Tetragonal In4AlPSb4 from first principles

In4AlPSb4 was derived from In4AlAsSb4 (P4mm; itself made from InSb by substitution) by replacing As by P.

Method
We optimised the atoms and lattice with plane-wave PBEsol in VASP, keeping the symmetry. For comparison we relaxed it with the machine-learned potential PET-OMAD-S.

Computing times, on virtual CPUs of a shared server
Method | k-points | One run
PBEsol (VASP) | 8×8×2 | 3.8 min on 2 CPUs
r2SCAN (VASP) | 8×8×2 | 11 min on 4 CPUs
PET-OMAD-S | n/a | under 1 s on 1 CPU
One run is the wall time to compute the 10-atom cell from scratch, at fixed geometry with those k-points, plus any analysis of its bands, orbitals and charges, which differs between methods.

A machine-learned potential finds that this structure, once disturbed, distorts and gains at least 63 meV per atom. The density of states is a broadened average over interpolated bands, and can be 20% or more from the value at the Fermi level itself. The formation energy's elemental references include orthorhombic P. The k-mesh alone can make changes of about 3% in the density of states, so its trend here is hardly resolved.

Structure
{"space_group": "P4mm (No. 99)", "abc_angstrom": [3.948, 3.948, 16.563], "angles": [90, 90, 90], "sites": [["Al", "1a", 0, 0, 0.8232], ["P", "1b", 0.5, 0.5, 0.4388], ["In", "1a", 0, 0, 0.0066], ["In", "1a", 0, 0, 0.2055], ["In", "1a", 0, 0, 0.4592], ["In", "1a", 0, 0, 0.6336], ["Sb", "1b", 0.5, 0.5, 0.0842], ["Sb", "1b", 0.5, 0.5, 0.2853], ["Sb", "1b", 0.5, 0.5, 0.6938], ["Sb", "1b", 0.5, 0.5, 0.8697]]}

Properties
Formation energy (eV/atom): PBEsol gives 0.108, PET-OMAD-S gives 0.104
Volume per atom (Å³): PBEsol gives 25.81, PET-OMAD-S gives 25.66
Density of states at E_F (states/eV per atom): PBEsol gives 0.45

It has no band gap in PBEsol.

Stability
At 0 K, PET-OMAD-S finds a vibration that is very soft or unstable. In PBEsol it is unstable against its elements.